Computed properties of CrW3C2N2 (Fmm2)

The starting structure is that of WN (P-6m2), with 1/4 of the W replaced by Cr and 1/2 of the N replaced by C in one ordered arrangement.

Structure relaxed by PBEsol in a DFT program. Relaxed separately: the machine-learned potential SevenNet-0 and r2SCAN.

Computing times, on virtual CPUs of a shared Intel Xeon (Granite Rapids) server
Method | k-points | One run
PBEsol | 10×10×10 | 3.2 min on 1 CPU
r2SCAN | 10×10×10 | 4.3 min on 1 CPU
SevenNet-0 | n/a | under 1 s on 1 CPU
One run is the wall time to compute the 8-atom cell from scratch, at fixed geometry with those k-points, plus any analysis of its bands, orbitals and charges, which differs between methods.

The properties listed below are for a state with no moment on Cr. The formation energy's elemental references include diamond-cubic C. The density of states is a broadened average over interpolated bands, and can be 20% or more from the value at the Fermi level itself.

Property | Method and value
Formation energy (eV/atom) | PBEsol gives −0.371, SevenNet-0 gives −0.091, r2SCAN gives −0.280
Volume per atom (Å³) | PBEsol gives 9.67, SevenNet-0 gives 10.10, r2SCAN gives 9.80
Bulk modulus (GPa) | PBEsol gives 391, SevenNet-0 gives 314
Density of states at E_F (states/eV per atom) | PBEsol gives 0.38, r2SCAN gives 0.37
Shear modulus (GPa) | PBEsol gives 249, SevenNet-0 gives 78
Debye temperature from elasticity (K) | PBEsol gives 651, SevenNet-0 gives 375
Highest phonon at Γ (cm⁻¹) | PBEsol gives 732, SevenNet-0 gives 588

It has no band gap in PBEsol, and the states at the Fermi level are mainly Cr d and W d.

At 0 K, PBEsol finds no imaginary vibration at the zone centre, though SevenNet-0 finds it unstable, with imaginary vibration in a supercell of 64 atoms (down to 73i cm⁻¹).

The crystal is orthorhombic (Fmm2). Its primitive cell in extended XYZ format, in Å:
8
Lattice="1.9376 1.981 4.9257 2.0253 -1.981 4.9257 3.963 0 0" pbc="T T T"
C 5.944 0 8.196
C 1.981 0 3.27
N 4.936 0.995 5.748
N 2.99 -0.995 5.748
Cr 3.963 0 7.447
W 3.963 0 2.46
W 4.979 -0.994 4.911
W 2.947 0.994 4.911